Relaxed structures: SiH

In SiH, every Si atom was replaced by Ge or Sn. Each began in the structure of SiH, and the atoms and the lattice relaxed within its symmetry.

SiH (R-3m), relaxed in r2SCAN+D3(BJ) (VASP):
{"group": "R-3m", "cell": {"a": 3.865, "c": 14.601}, "sites": [["H", "6c", 0, 0, 0.2929], ["Si", "6c", 0, 0, 0.191]]}

SiH (R-3m), relaxed in rev-vdW-DF2 (Quantum ESPRESSO):
{"group": "R-3m", "cell": {"a": 3.895, "c": 14.64}, "sites": [["H", "6c", 0, 0, 0.2938], ["Si", "6c", 0, 0, 0.1911]]}

SiH (R-3m), relaxed in LDA (GPAW):
{"group": "R-3m", "cell": {"a": 3.859, "c": 13.684}, "sites": [["H", "6c", 0, 0, 0.3022], ["Si", "6c", 0, 0, 0.1923]]}

SiH (R-3m), relaxed in HSE06+D3 (VASP):
{"group": "R-3m", "cell": {"a": 3.861, "c": 15.601}, "sites": [["H", "6c", 0, 0, 0.2851], ["Si", "6c", 0, 0, 0.1897]]}

GeH (R-3m), relaxed in r2SCAN+D3(BJ) (VASP) (doubtful):
{"group": "R-3m", "cell": {"a": 4.025, "c": 14.033}, "sites": [["Ge", "6c", 0, 0, 0.1921], ["H", "6c", 0, 0, 0.3013]]}

GeH (R-3m), relaxed in rev-vdW-DF2 (Quantum ESPRESSO):
{"group": "R-3m", "cell": {"a": 4.055, "c": 14.393}, "sites": [["Ge", "6c", 0, 0, 0.1916], ["H", "6c", 0, 0, 0.2992]]}

GeH (R-3m), relaxed in LDA (GPAW) (doubtful: it relaxed to a cell whose proportions differ from the given one's by over 8%):
{"group": "R-3m", "cell": {"a": 4.046, "c": 12.097}, "sites": [["Ge", "6c", 0, 0, 0.1949], ["H", "6c", 0, 0, 0.3236]]}

GeH (R-3m), relaxed in HSE06+D3 (VASP) (doubtful: it relaxed to a cell whose proportions differ from the given one's by over 8%):
{"group": "R-3m", "cell": {"a": 4.022, "c": 15.665}, "sites": [["Ge", "6c", 0, 0, 0.1901], ["H", "6c", 0, 0, 0.288]]}

SnH (R-3m), relaxed in r2SCAN+D3(BJ) (VASP):
{"group": "R-3m", "cell": {"a": 4.726, "c": 12.156}, "sites": [["H", "6c", 0, 0, 0.3396], ["Sn", "6c", 0, 0, 0.1973]]}

SnH (R-3m), relaxed in rev-vdW-DF2 (Quantum ESPRESSO):
{"group": "R-3m", "cell": {"a": 4.79, "c": 11.868}, "sites": [["H", "6c", 0, 0, 0.345], ["Sn", "6c", 0, 0, 0.1971]]}

SnH (R-3m), relaxed in LDA (GPAW):
{"group": "R-3m", "cell": {"a": 4.668, "c": 11.429}, "sites": [["H", "6c", 0, 0, 0.3512], ["Sn", "6c", 0, 0, 0.1991]]}

SnH (R-3m), relaxed in HSE06+D3 (VASP) (doubtful: it relaxed to a cell whose proportions differ from the given one's by over 8%):
{"group": "R-3m", "cell": {"a": 4.698, "c": 13.124}, "sites": [["H", "6c", 0, 0, 0.3275], ["Sn", "6c", 0, 0, 0.1963]]}

GeH (R-3m), held on the lattice of SiH, relaxed in r2SCAN+D3(BJ) (VASP):
{"group": "R-3m", "cell": {"a": 3.865, "c": 14.599}, "sites": [["Ge", "6c", 0, 0, 0.1935], ["H", "6c", 0, 0, 0.2981]]}

GeH (R-3m), held on the lattice of SiH, relaxed in rev-vdW-DF2 (Quantum ESPRESSO):
{"group": "R-3m", "cell": {"a": 3.895, "c": 14.643}, "sites": [["Ge", "6c", 0, 0, 0.1934], ["H", "6c", 0, 0, 0.2987]]}

GeH (R-3m), held on the lattice of SiH, relaxed in LDA (GPAW):
{"group": "R-3m", "cell": {"a": 3.859, "c": 13.685}, "sites": [["Ge", "6c", 0, 0, 0.195], ["H", "6c", 0, 0, 0.3082]]}

GeH (R-3m), held on the lattice of SiH, relaxed in HSE06+D3 (VASP):
{"group": "R-3m", "cell": {"a": 3.861, "c": 15.585}, "sites": [["Ge", "6c", 0, 0, 0.1923], ["H", "6c", 0, 0, 0.2904]]}
